Relaxed structures: MgHgZn3S5

One point defect at a time was put into MgHgZn3S5: Mg-on-Zn antisite (site 2 of 3); Hg-on-Zn antisite (site 3 of 3). The perfect cell has 30 atoms. Its lattice was held, and the atoms relaxed.

MgHgZn3S5 (Cm), relaxed in PBEsol (VASP):
{"group": "Cm", "cell": {"a": 6.74, "b": 3.891, "c": 16.209, "beta": 97.97}, "sites": [["Hg", "2a", 0.2653, 0, 0.7964], ["Mg", "2a", 0.1322, 0, 0.3969], ["S", "2a", 0.0806, 0, 0.2445], ["S", "2a", 0.1848, 0.5, 0.0535], ["S", "2a", 0.2142, 0, 0.6402], ["S", "2a", 0.455, 0.5, 0.8653], ["S", "2a", 0.4835, 0, 0.4507], ["Zn", "2a", 0.0035, 0, 0.0091], ["Zn", "2a", 0.0326, 0.5, 0.5952], ["Zn", "2a", 0.2317, 0.5, 0.1983]]}

A neutral Mg-on-Zn antisite (site 2 of 3) in MgHgZn3S5 (Cm), 30-atom cell, relaxed in PBEsol (VASP):
30
Lattice="0 -6.7401 0 -5.8371 3.37 0 1.9457 -1.1233 -16.0524" pbc="T T T"
S 0 -4.479 -13.902
S -1.931 -1.132 -13.902
S -3.904 2.239 -13.902
Hg 0.001 -6.723 -12.805
Hg -1.96 -3.38 -12.805
Hg -3.875 -0.01 -12.808
S -0.004 -6.649 -10.306
S -2.027 -3.413 -10.306
S -3.818 -0.042 -10.308
Mg -0.003 -2.245 -9.578
Zn -3.895 -2.244 -9.547
Zn -1.95 1.125 -9.547
S -3.891 -2.246 -7.227
S 0 -2.246 -7.161
S -1.946 1.123 -7.227
Mg 0 -6.731 -6.348
Mg -1.954 -3.375 -6.348
Mg -3.884 -0.004 -6.348
S 0.006 -6.738 -3.909
S -1.945 -3.376 -3.909
S -3.884 -0.004 -3.909
Zn 0.005 -4.494 -3.175
Zn -1.938 -1.128 -3.181
Zn -3.888 2.243 -3.175
S -0.002 -4.492 -0.854
S -1.947 -1.123 -0.863
S -3.894 2.247 -0.854
Zn -1.949 -3.366 -0.154
Zn -3.892 0 -0.154
Zn -0.005 0.001 -0.154

A neutral Hg-on-Zn antisite (site 3 of 3) in MgHgZn3S5 (Cm), 30-atom cell, relaxed in PBEsol (VASP):
30
Lattice="0 -6.7401 0 -5.8371 3.37 0 1.9457 -1.1233 -16.0524" pbc="T T T"
S 0.002 -4.489 -13.897
S -1.949 -1.127 -13.897
S -3.884 2.243 -13.679
Hg -0.05 0.029 -12.755
Hg -1.89 -3.341 -12.731
Hg -3.889 -0.063 -12.731
S -0.012 0.007 -10.254
S -1.942 -3.363 -10.234
S -3.896 -0.007 -10.234
Zn -3.903 -2.253 -9.537
Zn -0.001 -2.234 -9.537
Zn -1.948 1.124 -9.538
S -3.904 -2.258 -7.227
S 0.003 -2.23 -7.227
S -1.934 1.117 -7.228
Mg -1.943 -3.37 -6.412
Mg -3.89 -0.003 -6.412
Mg -0.001 0.001 -6.338
S -1.943 -3.371 -3.985
S -3.889 -0.002 -3.985
S 0.002 -0.001 -3.901
Zn 0.003 -4.468 -3.239
Zn -1.966 -1.138 -3.239
Zn -3.866 2.232 -3.241
S -0.002 -4.344 -0.931
S -2.076 -1.196 -0.931
S -3.761 2.171 -0.932
Zn -1.947 -3.368 -0.148
Zn -3.894 0 -0.148
Hg 0.001 0 -0.119
